Relaxed structures: YMnPt6

One point defect at a time was put into YMnPt6: Mn vacancy; Pt vacancy (next to 2 Mn, 8 Pt and 2 Y); H interstitial. The perfect cell has 32 atoms. Its lattice was held, and the atoms relaxed.

YMnPt6 (P4/mmm), spin-polarized, relaxed in PBEsol:
{"group": "P4/mmm", "cell": {"a": 3.971, "c": 7.958}, "sites": [["Mn", "1b", 0, 0, 0.5], ["Pt", "1c", 0.5, 0.5, 0], ["Pt", "1d", 0.5, 0.5, 0.5], ["Pt", "4i", 0, 0.5, 0.2641], ["Y", "1a", 0, 0, 0]]}

A neutral Mn vacancy in YMnPt6 (P4/mmm), 32-atom cell, spin-polarized, relaxed in PBEsol:
{"group": "I4/mmm", "cell": {"a": 7.942, "c": 15.916}, "sites": [["Mn", "2b", 0, 0, 0.5], ["Mn", "4c", 0, 0.5, 0], ["Pt", "8f", 0.25, 0.25, 0.25], ["Pt", "8h", 0.2496, 0.2496, 0.5], ["Pt", "16n", 0, 0.2472, 0.116], ["Pt", "16n", 0, 0.2505, 0.3823], ["Y", "4d", 0, 0.5, 0.25], ["Y", "4e", 0, 0, 0.2494]]}

A neutral Pt vacancy (next to 2 Mn, 8 Pt and 2 Y) in YMnPt6 (P4/mmm), 32-atom cell, spin-polarized, relaxed in PBEsol:
{"group": "Imm2", "cell": {"a": 7.942, "b": 7.942, "c": 15.916}, "sites": [["Mn", "4c", 0.2419, 0, 0.4962], ["Mn", "4c", 0.249, 0.5, 0.5009], ["Pt", "2a", 0, 0, 0.1193], ["Pt", "2a", 0, 0, 0.6156], ["Pt", "2a", 0, 0, 0.8803], ["Pt", "2b", 0, 0.5, 0.1131], ["Pt", "2b", 0, 0.5, 0.3817], ["Pt", "2b", 0, 0.5, 0.6232], ["Pt", "2b", 0, 0.5, 0.8831], ["Pt", "4d", 0, 0.2472, 0.999], ["Pt", "4d", 0, 0.2491, 0.4981], ["Pt", "4d", 0, 0.2549, 0.7511], ["Pt", "4d", 0, 0.2563, 0.25], ["Pt", "8e", 0.2471, 0.2526, 0.3826], ["Pt", "8e", 0.2496, 0.2521, 0.6178], ["Y", "4c", 0.239, 0, 0.2564], ["Y", "4c", 0.2466, 0, 0.7482]]}

A neutral H interstitial in YMnPt6 (P4/mmm), 32-atom cell, spin-polarized, relaxed in PBEsol:
33
Lattice="0 7.9415 0 -7.9415 0 0 3.9708 3.9708 7.9581" pbc="T T T"
Pt -1.979 1.958 0.031
Y 0.014 3.936 0.038
Y -3.956 3.953 0.028
Pt -5.949 5.93 0.031
Pt -1.962 5.913 0.036
Y -3.934 7.885 0.025
Y -0.003 7.906 0.028
H -6.556 2.565 1.404
Pt -3.958 1.952 2.12
Pt -1.98 3.94 2.134
Pt -3.948 5.937 2.14
Pt 0.01 5.93 2.134
Pt -5.943 7.908 2.12
Pt -1.987 7.899 2.14
Pt -0.063 1.91 2.186
Pt -5.902 4.013 2.186
Mn -3.943 3.936 4.026
Mn 0.002 3.949 4.022
Pt -1.969 5.92 4.015
Pt 2 5.962 4.025
Mn -3.967 7.917 4.013
Mn 0.014 7.893 4.026
Pt -2.012 9.892 4.025
Pt 2.004 9.888 4.017
Pt -1.975 3.925 5.883
Pt 2.002 3.941 5.878
Pt -3.961 5.927 5.885
Pt 0.025 5.925 5.883
Pt -1.977 7.911 5.885
Pt 2.003 7.916 5.905
Pt -3.966 9.889 5.905
Pt 0.01 9.89 5.878
Pt -1.927 5.877 7.874
